Computed properties of Sr3In4 (Immm)

This crystal was derived from Sr3Ga4 (Immm) by replacing Ga by In.

We optimised the atoms and lattice with plane-wave r2SCAN, keeping the symmetry. For comparison we relaxed it with the hybrid HSE06, PBEsol and the machine-learned potential PET-OMAD-S.

Computing times, on virtual CPUs of a shared AMD EPYC server
Method | k-points | One run
r2SCAN | 8×8×8 | 1.9 min on 1 CPU
PBEsol | 8×8×8 | 60 s on 1 CPU
r2SCAN+SOC | 8×8×8 | 61 s on 4 CPUs
HSE06 | 7×7×7 | 32 s on 12 CPUs
PET-OMAD-S | n/a | under 1 s on 1 CPU
One run is the wall time to compute the 7-atom cell from scratch, at fixed geometry with those k-points, plus any analysis of its bands, orbitals and charges, which differs between methods.

The cell's proportions changed by 34% as it relaxed. A machine-learned potential finds that this structure, once disturbed, distorts and gains at least 25 meV per atom. HSE06 tends to make a metal's bands too wide and its moments too large, so a GGA is often nearer to measurement. The density of states is a broadened average over interpolated bands, and can be 20% or more from the value at the Fermi level itself.

The crystal is orthorhombic (Immm). Its primitive cell in POSCAR format:
Sr3In4
1.0
-4.9236 0 0
0 4.4172 0
2.4618 -2.2086 -10.8002
In Sr
4 3
Direct
0.5661 0.5661 0.1322
0.4339 0.4339 0.8678
0.142 0.642 0.284
0.858 0.358 0.716
0 0 0
0.311 0.811 0.6219
0.689 0.189 0.3781

At 0 K, r2SCAN finds no imaginary vibration at the zone centre, though PET-OMAD-S finds it unstable, with imaginary vibration in a supercell of 56 atoms (down to 56i cm⁻¹).

Property | r2SCAN | HSE06 | PBEsol | PET-OMAD-S
Formation energy (eV/atom) | −0.556 | −0.471 | −0.455 | −0.460
Volume per atom (Å³) | 33.56 | 33.95 | 31.49 | 32.32
Bulk modulus (GPa) | n/a | 27 | 31 | 28
Density of states at E_F (states/eV per atom) | 0.45 | 0.42 | 0.48 | n/a
Shear modulus (GPa) | n/a | 20 | 21 | 19
Debye temperature from elasticity (K) | n/a | 200 | 204 | 198
Highest phonon at Γ (cm⁻¹) | 164 | 165 | 155 | 160

It has no band gap in r2SCAN. It has none in HSE06 either.